Triclinic Si7Ge5N16 from first principles

Si7Ge5N16 was derived from Si3N4 (P31c) by replacing 41.7% of the Si by Ge in an ordered pattern.

Method
The geometry is from PBEsol (VASP, 520 eV cutoff). Values from the machine-learned potential MACE-MPA-0 follow a separate relaxation.

Computing times, on virtual CPUs of a shared server
Method | k-points | One run
PBEsol (VASP) | 4×3×3 | not given
r2SCAN (VASP) | 4×3×3 | not given
HSE06@PBE (GPAW) | 2×2×2 | 3.6 min on 6 CPUs
MACE-MPA-0 | n/a | 1.2 s on 1 CPU
One run is the wall time to compute the 28-atom cell from scratch, at fixed geometry with those k-points, plus any analysis of its bands, orbitals and charges, which differs between methods.

Structure
The crystal is triclinic (P1). Its primitive cell in POSCAR format:
Si7Ge5N16
1.0
-0.0163 -0.0241 -5.7605
3.9625 -6.8779 -0.0176
-7.9693 -0.0255 -0.0225
N Ge Si
16 5 7
Direct
0.5313 0.6007 0.643
0.522 0.3446 0.9554
0.0329 0.6487 0.6098
0.5455 0.0424 0.3866
0.0099 0.0045 0.0158
0.2557 0.6853 0.0146
0.5097 0.0042 0.9895
0.3568 0.6545 0.3303
0.7742 0.3261 0.3191
0.0222 0.9546 0.3445
0.0433 0.3804 0.045
0.8598 0.3304 0.6553
0.7715 0.6862 0.9979
0.2699 0.9998 0.6856
0.2562 0.3222 0.3213
0.758 0.0142 0.6859
0.8093 0.4259 0.9157
0.307 0.9149 0.4267
0.5059 0.7446 0.9096
0.5164 0.1709 0.25
0.0076 0.9165 0.7534
0.8045 0.0844 0.512
0.0075 0.8349 0.0933
0.5077 0.092 0.8305
0.8053 0.4865 0.5652
0.3013 0.5102 0.0854
0.3006 0.5662 0.4869
0.0163 0.2543 0.1715

Properties
Formation energy (eV/atom): PBEsol gives −0.822, MACE-MPA-0 gives −0.721
Bulk modulus (GPa): MACE-MPA-0 gives 189

In GPAW, PBEsol gives a formation energy of −0.741 eV/atom.

Stability
At 0 K, MACE-MPA-0 finds no imaginary vibration in a supercell of 56 atoms.